HfCo4Ge6 (I-42m)

The starting structure is a calculated one from the Alexandria database (agm002333430).

How was it computed?
We optimised the atoms and lattice with plane-wave r2SCAN in our DFT code, keeping the symmetry. We then ran the hybrid HSE06 (our DFT code) on the result. For comparison we relaxed it with PBEsol (our DFT code).

Computing times, on virtual CPUs of a shared AMD EPYC server
Method | k-points | One run
r2SCAN (our DFT code) | 7×7×7 | 2.1 min on 2 CPUs
r2SCAN (VASP) | 7×7×7 | not given
PBEsol (our DFT code) | 7×7×7 | 1.8 min on 1 CPU
r2SCAN+rVV10 (our DFT code) | 7×7×7 | 1.7 min on 1 CPU
HSE06 (our DFT code) | 7×7×7 | 2.8 min on 12 CPUs
HSE03 (our DFT code) | 7×7×7 | 2.4 min on 12 CPUs
One run is the wall time to compute the 11-atom cell from scratch, at fixed geometry with those k-points, plus any analysis of its bands, orbitals and charges, which differs between methods.

The properties listed below are for a state with no moment on Co. HSE06 tends to make a metal's bands too wide and its moments too large, so a GGA is often nearer to measurement. The density of states is a broadened average over interpolated bands, and can be 20% or more from the value at the Fermi level itself.

Where are the atoms?
The crystal is tetragonal (I-42m). Its primitive cell in JSON:
{"lattice_angstrom": [[-3.071, 3.071, 4.2644], [3.071, -3.071, 4.2644], [3.071, 3.071, -4.2644]], "species": ["Co", "Co", "Co", "Co", "Ge", "Ge", "Ge", "Ge", "Ge", "Ge", "Hf"], "fractional": [[0.6131, 0.6131, 0.3753], [0.3869, 0.7622, 0.0], [0.2378, 0.2378, 0.6247], [0.7622, 0.3869, 0.0], [0.5, 0.0, 0.5], [0.0, 0.5, 0.5], [0.8663, 0.8663, 0.3187], [0.1337, 0.4523, 0.0], [0.5477, 0.5477, 0.6813], [0.4523, 0.1337, 0.0], [0.0, 0.0, 0.0]]}

What does the calculation predict?
Property | Method and value
Formation energy (eV/atom) | r2SCAN gives −0.169, PBEsol gives −0.361
Volume per atom (Å³) | r2SCAN gives 14.62, PBEsol gives 14.45
Bulk modulus (GPa) | PBEsol gives 157
Density of states within 0.4 eV of E_F (states/eV per atom) | r2SCAN gives 0.48, HSE06 gives 0.37, PBEsol gives 0.52
Shear modulus (GPa) | PBEsol gives 65
Debye temperature from elasticity (K) | PBEsol gives 369

It has no band gap in r2SCAN. It has none in HSE06 or HSE03 either.

What is known of its stability?
At 0 K, PBEsol finds no imaginary vibration at the zone centre.